Computed properties of Pd2Ru2GeSi (P-6m2)

Pd2Ru2GeSi was built from Pd2Ni2GeSi (P-6m2; itself made from Ni2Ge by substitution) by replacing Ni by Ir, then replacing Ir by Ru.

Structure relaxed by PBEsol in the program VASP. Relaxed separately: the machine-learned potential MACE-MPA-0, r2SCAN (our DFT code) and LDA (our DFT code).

Computing times, on virtual CPUs of a shared Intel Xeon (Granite Rapids) server
Method | k-points | One run
PBEsol (VASP) | 10×10×7 | not given
LDA (our DFT code) | 10×10×7 | 25 s on 1 CPU
r2SCAN (our DFT code) | 10×10×7 | 36 s on 1 CPU
MACE-MPA-0 | n/a | under 1 s on 1 CPU
One run is the wall time to compute the 6-atom cell from scratch, at fixed geometry with those k-points, plus any analysis of its bands, orbitals and charges, which differs between methods.

A machine-learned potential finds that this structure, once disturbed, distorts and gains at least 160 meV per atom. The density of states is a broadened average over interpolated bands, and can be 20% or more from the value at the Fermi level itself.

The crystal is hexagonal (P-6m2). Its primitive cell in fractional coordinates:
a, b, c = 4.17, 4.17, 5.463 Å; α, β, γ = 90°, 90°, 120°
Si 0.6667 0.3333 0.5
Ru 0 0 0.7455
Ru 0 0 0.2545
Ge 0.3333 0.6667 0
Pd 0.6667 0.3333 0
Pd 0.3333 0.6667 0.5

At 0 K, PBEsol in our DFT code finds it unstable, with imaginary vibration at the zone centre (down to 62i cm⁻¹).

Formation energy (eV/atom): PBEsol gives −0.217, MACE-MPA-0 gives −0.204, r2SCAN gives −0.149, LDA gives −0.213
Volume per atom (Å³): PBEsol gives 13.71, MACE-MPA-0 gives 13.92, r2SCAN gives 13.88, LDA gives 13.42
Density of states at E_F (states/eV per atom): PBEsol gives 0.72, r2SCAN gives 0.65, LDA gives 0.70
Highest phonon at Γ (cm⁻¹): MACE-MPA-0 gives 291

It has no band gap in PBEsol, and the states at the Fermi level are mainly Ru d.